Relaxed structures: Rb2InBiI6

In Rb2InBiI6, one I atom in 24 (site 2 of 2) was replaced by Se, Br or Te. All runs used one cell of 40 atoms, in which the atoms and the lattice relaxed.

Rb2InBiI6 (R3), relaxed in HSE06:
{"group": "R3", "cell": {"a": 8.849, "c": 22.125}, "sites": [["Bi", "3a", 0, 0, 0.2897], ["I", "9b", 0.0282, 0.6084, 0.0405], ["I", "9b", 0.0849, 0.3476, 0.8793], ["In", "3a", 0, 0, 0.7848], ["Rb", "3a", 0, 0, 0.5056], ["Rb", "3a", 0, 0, 0.9994]]}

Rb2InBiI6 (R3), relaxed in PBEsol:
{"group": "R3", "cell": {"a": 8.702, "c": 21.406}, "sites": [["Bi", "3a", 0, 0, 0.7109], ["I", "9b", 0.008, 0.4179, 0.4567], ["I", "9b", 0.0855, 0.7274, 0.2913], ["In", "3a", 0, 0, 0.215], ["Rb", "3a", 0, 0, 0.4914], ["Rb", "3a", 0, 0, 0.9996]]}

Rb2InBiI6 (R3), relaxed in r2SCAN:
{"group": "R3", "cell": {"a": 8.851, "c": 21.677}, "sites": [["Bi", "3a", 0, 0, 0.2892], ["I", "9b", 0.0256, 0.6065, 0.0411], ["I", "9b", 0.0851, 0.3456, 0.8769], ["In", "3a", 0, 0, 0.7849], ["Rb", "3a", 0, 0, 0.0011], ["Rb", "3a", 0, 0, 0.5094]]}

Rb2InBiI6 (R3), relaxed in r2SCAN+D4:
{"group": "R3", "cell": {"a": 8.83, "c": 21.262}, "sites": [["Bi", "3a", 0, 0, 0.2889], ["I", "9b", 0.026, 0.609, 0.0417], ["I", "9b", 0.0837, 0.3456, 0.8755], ["In", "3a", 0, 0, 0.7844], ["Rb", "3a", 0, 0, 0.0018], ["Rb", "3a", 0, 0, 0.5124]]}

Br substituting for I (site 2 of 2) in Rb2InBiI6 (R3), 1 in 24, relaxed in HSE06:
40
Lattice="0.0071 -10.201 -7.3936 -8.7858 5.0787 -7.3547 8.8342 5.0984 -7.3992" pbc="T T T"
Rb 4.466 -2.576 -18.374
Rb -4.329 -2.545 -18.331
Rb 0.037 5.032 -18.304
I -1.68 1.791 -17.459
I -0.706 -2.495 -17.409
I 2.572 0.479 -17.378
Bi 0.031 -0.035 -15.71
Rb 0.125 -4.96 -14.69
I 5.259 -5.308 -13.905
Br 1.504 -1.806 -13.86
I -2.426 -0.5 -13.882
I 6.393 -0.467 -13.89
I 0.854 2.321 -13.879
I -2.774 5.725 -13.852
I 2.033 7.178 -13.883
I -3.489 -5.338 -13.839
I -7.19 -1.936 -13.84
In 4.184 -2.483 -12.305
In -4.392 -2.592 -12.117
In 0.041 5.079 -12.126
Rb 0.035 -0.044 -11.025
I -0.766 -7.554 -10.062
I 2.491 -4.565 -10.089
I -5.139 0.114 -10.053
I 3.643 0.105 -10.085
I 6.943 3.073 -10.065
I -1.702 -3.196 -10.041
I -1.793 3.07 -9.972
I -6.04 4.469 -10.017
I 2.716 4.477 -10.04
Bi 4.427 2.555 -8.351
Bi 0.002 -5.117 -8.341
Bi -4.336 2.54 -8.322
Rb 4.424 -2.563 -7.477
Rb -4.392 -2.543 -7.403
I 0.859 -2.799 -6.471
I -2.774 0.623 -6.456
I 1.987 2.126 -6.494
In 0.049 -0.015 -4.763
Rb 0.007 -0.015 -0.052

Br substituting for I (site 2 of 2) in Rb2InBiI6 (R3), 1 in 24, relaxed in PBEsol:
40
Lattice="0.0164 -10.053 -7.1241 -8.6396 4.9971 -7.0646 8.7044 5.0156 -7.1286" pbc="T T T"
Rb 4.422 -2.553 -17.606
Rb -4.229 -2.5 -17.567
Rb 0.045 4.92 -17.505
I -1.749 1.737 -16.917
I -0.635 -2.522 -16.832
I 2.565 0.513 -16.818
Bi 0.032 -0.042 -15.168
Rb 4.378 2.5 -14.2
Rb 0.156 -4.877 -14.06
I 5.199 -5.204 -13.362
I -2.396 -0.542 -13.353
I 0.817 2.332 -13.376
I -3.416 -5.252 -13.269
I -7.056 -1.929 -13.254
Br 1.527 -1.755 -13.335
I 6.279 -0.504 -13.349
I -2.7 5.617 -13.281
I 2.007 7.017 -13.345
In 4.154 -2.469 -11.834
In -4.312 -2.563 -11.66
In 0.047 4.991 -11.68
Rb 0.061 -0.042 -10.571
I -0.7 -7.492 -9.765
I 2.479 -4.458 -9.779
I -5.008 0.067 -9.753
I 3.643 0.059 -9.783
I 6.875 3.063 -9.759
I -1.713 -3.137 -9.715
I -5.967 4.408 -9.691
I 2.625 4.403 -9.725
I -1.688 3.065 -9.626
Bi 4.368 2.515 -8.061
Bi 0.004 -5.051 -8.04
Bi -4.245 2.493 -8.021
Rb 4.357 -2.535 -7.149
Rb -8.62 4.973 -7.067
I 0.846 -2.758 -6.167
I -2.705 0.591 -6.16
I 1.948 2.076 -6.214
In 0.064 -0.024 -4.582

Br substituting for I (site 2 of 2) in Rb2InBiI6 (R3), 1 in 24, relaxed in r2SCAN:
40
Lattice="0.0166 -10.2139 -7.2355 -8.7806 5.0772 -7.1753 8.8452 5.0953 -7.2392" pbc="T T T"
Rb 4.494 -2.601 -17.886
Rb -4.295 -2.536 -17.844
Rb 0.057 5.002 -17.78
I -1.714 1.761 -17.156
I -0.656 -2.536 -17.071
I 2.596 0.481 -17.047
Bi 0.035 -0.044 -15.39
Rb 4.448 2.544 -14.414
Rb 0.162 -4.959 -14.271
I 5.272 -5.299 -13.603
I -2.436 -0.547 -13.58
I 6.393 -0.499 -13.572
I 0.835 2.354 -13.588
I 2.039 7.144 -13.567
I -3.468 -5.34 -13.493
I -7.166 -1.955 -13.489
Br 1.531 -1.791 -13.533
I -2.745 5.709 -13.508
In 4.198 -2.494 -12.033
In 0.049 5.069 -11.854
In -4.381 -2.608 -11.839
Rb 0.048 -0.044 -10.725
I -0.733 -7.574 -9.899
I 2.497 -4.551 -9.929
I -1.71 -3.193 -9.852
I -5.105 0.104 -9.888
I 3.669 0.081 -9.924
I 6.967 3.075 -9.896
I 2.709 4.458 -9.877
I -1.754 3.088 -9.775
I -6.03 4.479 -9.829
Bi 0.006 -5.126 -8.16
Bi 4.44 2.548 -8.183
Bi -4.318 2.536 -8.138
Rb 4.431 -2.575 -7.265
Rb -8.768 5.058 -7.18
I 0.865 -2.798 -6.289
I -2.749 0.606 -6.282
I 1.983 2.103 -6.337
In 0.064 -0.022 -4.653

Br substituting for I (site 2 of 2) in Rb2InBiI6 (R3), 1 in 24, relaxed in r2SCAN+D4:
40
Lattice="0.0223 -10.2124 -7.0647 -8.778 5.0691 -6.9885 8.8493 5.0845 -7.0611" pbc="T T T"
Rb 4.508 -2.631 -17.368
Rb -4.281 -2.525 -17.302
Rb 0.087 4.958 -17.22
I -1.714 1.74 -16.812
I -0.652 -2.565 -16.678
I 2.613 0.44 -16.663
Bi 0.032 -0.059 -15.038
Rb -4.341 2.484 -14.063
Rb 4.44 2.526 -14.006
Rb 0.082 10.134 -14.026
Rb 0.186 -4.96 -13.832
I 5.301 -5.317 -13.275
I -2.445 -0.546 -13.253
I 0.831 2.365 -13.285
Br 1.511 -1.788 -13.178
I 6.41 -0.481 -13.215
I 2.044 7.146 -13.227
I -3.431 -5.356 -13.135
I -7.168 -1.981 -13.147
I -2.774 5.669 -13.136
In 4.21 -2.503 -11.77
In -4.375 -2.623 -11.556
In 0.052 5.062 -11.58
Rb 0.045 -0.027 -10.397
I 2.489 -4.555 -9.757
I -0.736 -7.564 -9.708
I -5.094 0.109 -9.692
I 3.656 0.068 -9.73
I 6.985 3.027 -9.688
I 2.717 4.44 -9.681
I -1.697 -3.163 -9.629
I -1.728 3.084 -9.551
I -6.008 4.495 -9.614
Bi 0.011 -5.123 -7.97
Bi 4.443 2.53 -7.996
Bi -4.307 2.534 -7.947
I 1.983 2.11 -6.167
I 0.91 -2.82 -6.104
I -2.763 0.581 -6.11
In 0.067 -0.034 -4.552
